Relaxed structures: NiAgIn4

In NiAgIn4, every Ag atom was replaced by Cu, Pd or Bi. Each began in the structure of NiAgIn4, and the atoms and the lattice relaxed within its symmetry.

NiAgIn4 (P4/mmm), relaxed in BEEF-vdW (VASP):
{"group": "P4/mmm", "cell": {"a": 4.557, "c": 6.813}, "sites": [["Ag", "1d", 0.5, 0.5, 0.5], ["In", "4i", 0, 0.5, 0.2268], ["Ni", "1a", 0, 0, 0]]}

NiAgIn4 (P4/mmm), relaxed in r2SCAN+rVV10 (our DFT code):
{"group": "P4/mmm", "cell": {"a": 4.396, "c": 6.598}, "sites": [["Ag", "1d", 0.5, 0.5, 0.5], ["In", "4i", 0, 0.5, 0.228], ["Ni", "1a", 0, 0, 0]]}

NiAgIn4 (P4/mmm), relaxed in HSE12s+SOC (our DFT code):
{"group": "P4/mmm", "cell": {"a": 4.447, "c": 6.603}, "sites": [["Ag", "1d", 0.5, 0.5, 0.5], ["In", "4i", 0, 0.5, 0.2271], ["Ni", "1a", 0, 0, 0]]}

NiCuIn4 (P4/mmm), relaxed in r2SCAN+rVV10 (our DFT code):
{"group": "P4/mmm", "cell": {"a": 4.383, "c": 6.172}, "sites": [["Cu", "1d", 0.5, 0.5, 0.5], ["In", "4i", 0, 0.5, 0.2452], ["Ni", "1a", 0, 0, 0]]}

NiCuIn4 (P4/mmm), relaxed in HSE06 (our DFT code):
{"group": "P4/mmm", "cell": {"a": 4.421, "c": 6.229}, "sites": [["Cu", "1d", 0.5, 0.5, 0.5], ["In", "4i", 0, 0.5, 0.2428], ["Ni", "1a", 0, 0, 0]]}

NiCuIn4 (P4/mmm), relaxed in HSE12s+SOC (our DFT code):
{"group": "P4/mmm", "cell": {"a": 4.421, "c": 6.224}, "sites": [["Cu", "1d", 0.5, 0.5, 0.5], ["In", "4i", 0, 0.5, 0.2425], ["Ni", "1a", 0, 0, 0]]}

NiPdIn4 (P4/mmm), relaxed in r2SCAN+rVV10 (our DFT code):
{"group": "P4/mmm", "cell": {"a": 4.413, "c": 6.275}, "sites": [["In", "4i", 0, 0.5, 0.2401], ["Ni", "1a", 0, 0, 0], ["Pd", "1d", 0.5, 0.5, 0.5]]}

NiBiIn4 (P4/mmm), relaxed in PBEsol (our DFT code):
{"group": "P4/mmm", "cell": {"a": 4.41, "c": 7.655}, "sites": [["Bi", "1d", 0.5, 0.5, 0.5], ["In", "4i", 0, 0.5, 0.197], ["Ni", "1a", 0, 0, 0]]}

NiBiIn4 (P4/mmm), relaxed in BEEF-vdW (VASP):
{"group": "P4/mmm", "cell": {"a": 4.564, "c": 7.864}, "sites": [["Bi", "1d", 0.5, 0.5, 0.5], ["In", "4i", 0, 0.5, 0.1979], ["Ni", "1a", 0, 0, 0]]}

NiBiIn4 (P4/mmm), relaxed in r2SCAN+rVV10 (our DFT code):
{"group": "P4/mmm", "cell": {"a": 4.415, "c": 7.669}, "sites": [["Bi", "1d", 0.5, 0.5, 0.5], ["In", "4i", 0, 0.5, 0.1969], ["Ni", "1a", 0, 0, 0]]}

NiBiIn4 (P4/mmm), relaxed in HSE06 (our DFT code):
{"group": "P4/mmm", "cell": {"a": 4.443, "c": 7.716}, "sites": [["Bi", "1d", 0.5, 0.5, 0.5], ["In", "4i", 0, 0.5, 0.197], ["Ni", "1a", 0, 0, 0]]}

NiBiIn4 (P4/mmm), relaxed in HSE12s+SOC (our DFT code):
{"group": "P4/mmm", "cell": {"a": 4.43, "c": 7.774}, "sites": [["Bi", "1d", 0.5, 0.5, 0.5], ["In", "4i", 0, 0.5, 0.195], ["Ni", "1a", 0, 0, 0]]}

NiBiIn4 (P4/mmm), relaxed in LDA (SIESTA):
{"group": "P4/mmm", "cell": {"a": 4.35, "c": 7.622}, "sites": [["Bi", "1d", 0.5, 0.5, 0.5], ["In", "4i", 0, 0.5, 0.1965], ["Ni", "1a", 0, 0, 0]]}

NiCuIn4 (P4/mmm), held on the lattice of NiAgIn4, relaxed in r2SCAN+rVV10 (our DFT code):
{"group": "P4/mmm", "cell": {"a": 4.395, "c": 6.598}, "sites": [["Cu", "1d", 0.5, 0.5, 0.5], ["In", "4i", 0, 0.5, 0.241], ["Ni", "1a", 0, 0, 0]]}

NiCuIn4 (P4/mmm), held on the lattice of NiAgIn4, relaxed in HSE06 (our DFT code):
{"group": "P4/mmm", "cell": {"a": 4.452, "c": 6.602}, "sites": [["Cu", "1d", 0.5, 0.5, 0.5], ["In", "4i", 0, 0.5, 0.2394], ["Ni", "1a", 0, 0, 0]]}

NiCuIn4 (P4/mmm), held on the lattice of NiAgIn4, relaxed in HSE12s+SOC (our DFT code):
{"group": "P4/mmm", "cell": {"a": 4.446, "c": 6.607}, "sites": [["Cu", "1d", 0.5, 0.5, 0.5], ["In", "4i", 0, 0.5, 0.2381], ["Ni", "1a", 0, 0, 0]]}
